Crystal record: GdYN2 (P4/mmm)

The starting structure is that of YN (Fm-3m), with 1/2 of the Y replaced by Gd in one ordered arrangement.

How was it computed?
We optimised the atoms and lattice with plane-wave PBEsol in VASP, keeping the symmetry. For comparison we relaxed it with the machine-learned potential MACE-MPA-0.

Computing times, on virtual CPUs of a shared server
Method | k-points | One run
PBEsol (VASP) | 11×11×8 | 10 min on 4 CPUs
MACE-MPA-0 | n/a | under 1 s on 1 CPU
One run is the wall time to compute the 4-atom cell from scratch, at fixed geometry with those k-points, plus any analysis of its bands, orbitals and charges, which differs between methods.

The density of states is a broadened average over interpolated bands, and can be 20% or more from the value at the Fermi level itself. PBEsol: Without U the 4f levels lie too near the Fermi level. Bulk GdYN2 was computed with parallel spins. At its relaxed geometry under PBEsol, one antiparallel start ends within 15 meV per magnetic atom, so the true order is left open.

Where are the atoms?
The crystal is tetragonal (P4/mmm). Its primitive cell in POSCAR format:
GdYN2
1.0
3.4574 0 0
0 3.4574 0
0 0 4.8905
N Y Gd
2 1 1
Direct
0 0 0.5
0.5 0.5 0
0.5 0.5 0.5
0 0 0

What is known of its stability?
At 0 K, MACE-MPA-0 finds no imaginary vibration in a supercell of 32 atoms.

What does the calculation predict?
Property | PBEsol | MACE-MPA-0
Formation energy (eV/atom) | −1.819 | −1.691
Spin moment per atom (μB) | 1.75 | n/a
Volume per atom (Å³) | 14.61 | 15.20
Bulk modulus (GPa) | n/a | 161
Density of states at E_F (states/eV per atom) | 0.04 | n/a

It has no band gap in PBEsol.